Relaxed structures: YBa2Cu3O7

A uniaxial stress strained YBa2Cu3O7 along [100]. Positive strain is tensile. The atoms and the rest of the lattice relaxed, so that the only stress is the imposed one.

YBa2Cu3O7 (Pmmm), relaxed in PBEsol (VASP):
{"group": "Pmmm", "cell": {"a": 3.805, "b": 3.871, "c": 11.54}, "sites": [["Ba", "2t", 0.5, 0.5, 0.1822], ["Cu", "1a", 0, 0, 0], ["Cu", "2q", 0, 0, 0.3522], ["O", "1e", 0, 0.5, 0], ["O", "2q", 0, 0, 0.1612], ["O", "2r", 0, 0.5, 0.3778], ["O", "2s", 0.5, 0, 0.3785], ["Y", "1h", 0.5, 0.5, 0.5]]}

YBa2Cu3O7 (Pmmm), -1% uniaxial strain along [100], relaxed in PBEsol (VASP):
{"group": "Pmmm", "cell": {"a": 3.767, "b": 3.891, "c": 11.568}, "sites": [["Ba", "2t", 0.5, 0.5, 0.1817], ["Cu", "1a", 0, 0, 0], ["Cu", "2q", 0, 0, 0.3518], ["O", "1e", 0, 0.5, 0], ["O", "2q", 0, 0, 0.1608], ["O", "2r", 0, 0.5, 0.3768], ["O", "2s", 0.5, 0, 0.3799], ["Y", "1h", 0.5, 0.5, 0.5]]}

YBa2Cu3O7 (Pmmm), +1% uniaxial strain along [100], relaxed in PBEsol (VASP):
{"group": "Pmmm", "cell": {"a": 3.844, "b": 3.853, "c": 11.512}, "sites": [["Ba", "2t", 0.5, 0.5, 0.1825], ["Cu", "1a", 0, 0, 0], ["Cu", "2q", 0, 0, 0.3524], ["O", "1e", 0, 0.5, 0], ["O", "2q", 0, 0, 0.1617], ["O", "2r", 0, 0.5, 0.3786], ["O", "2s", 0.5, 0, 0.3774], ["Y", "1h", 0.5, 0.5, 0.5]]}

YBa2Cu3O7 (Pmmm), +2% uniaxial strain along [100], relaxed in PBEsol (VASP):
{"group": "Pmmm", "cell": {"a": 3.836, "b": 3.882, "c": 11.486}, "sites": [["Ba", "2t", 0.5, 0.5, 0.1826], ["Cu", "1a", 0, 0, 0], ["Cu", "2q", 0, 0, 0.3524], ["O", "1b", 0.5, 0, 0], ["O", "2q", 0, 0, 0.1622], ["O", "2r", 0, 0.5, 0.3764], ["O", "2s", 0.5, 0, 0.3793], ["Y", "1h", 0.5, 0.5, 0.5]]}

YBa2Cu3O7 (Pmmm), +2% uniaxial strain along [100], other dimensions held, relaxed in PBEsol (VASP):
{"group": "Pmmm", "cell": {"a": 3.871, "b": 3.882, "c": 11.54}, "sites": [["Ba", "2t", 0.5, 0.5, 0.1826], ["Cu", "1a", 0, 0, 0], ["Cu", "2q", 0, 0, 0.3527], ["O", "1b", 0.5, 0, 0], ["O", "2q", 0, 0, 0.1616], ["O", "2r", 0, 0.5, 0.3773], ["O", "2s", 0.5, 0, 0.3791], ["Y", "1h", 0.5, 0.5, 0.5]]}
